Crystal record: AuHgPbSb2 (Cm)

AuHgPbSb2 was derived from AuHgPbP2 (Cm; itself made from Au2PbP2 by substitution) by replacing P by Sb.

We optimised the atoms and lattice with plane-wave PBEsol in Quantum ESPRESSO, keeping the symmetry. For comparison we relaxed it with the machine-learned potential PET-MAD-S 1.6.

Computing times, on virtual CPUs of a shared server
Method | k-points | One run
PBEsol (Quantum ESPRESSO) | 9×9×3 | 4.2 min on 16 CPUs
PET-MAD-S 1.6 | n/a | under 1 s on 1 CPU
One run is the wall time to compute the 10-atom cell from scratch, at fixed geometry with those k-points, plus any analysis of its bands, orbitals and charges, which differs between methods.

An atom moved by 1.3 Å as the cell relaxed, so its bonds may not be those that it was built with. The cell's proportions changed by 45% as it relaxed. The density of states is a broadened average over interpolated bands, and can be 20% or more from the value at the Fermi level itself.

The crystal is monoclinic (Cm). Its primitive cell in extended XYZ format, in Å:
10
Lattice="2.5237 -1.9861 5.9194 2.5237 1.9861 5.9194 -12.4314 0 -2.1392" pbc="T T T"
Sb -10.314 0 0.981
Sb -1.584 0 7.439
Sb 3.19 0 10.568
Sb -6.096 0 0.928
Au -1.653 0 10.142
Au -8.156 0 2.603
Hg -11.794 0 -1.699
Hg 1.481 0 7.689
Pb -6.258 0 4.681
Pb -1.952 0 4.095

Property | PBEsol | PET-MAD-S 1.6
Formation energy (eV/atom) | 0.037 | 0.045
Volume per atom (Å³) | 27.09 | 27.98
Density of states at E_F (states/eV per atom) | 0.39 | n/a

It has no band gap in PBEsol.

At 0 K, PET-MAD-S 1.6 finds almost no stiffness against one strain. In PBEsol it is unstable against its elements.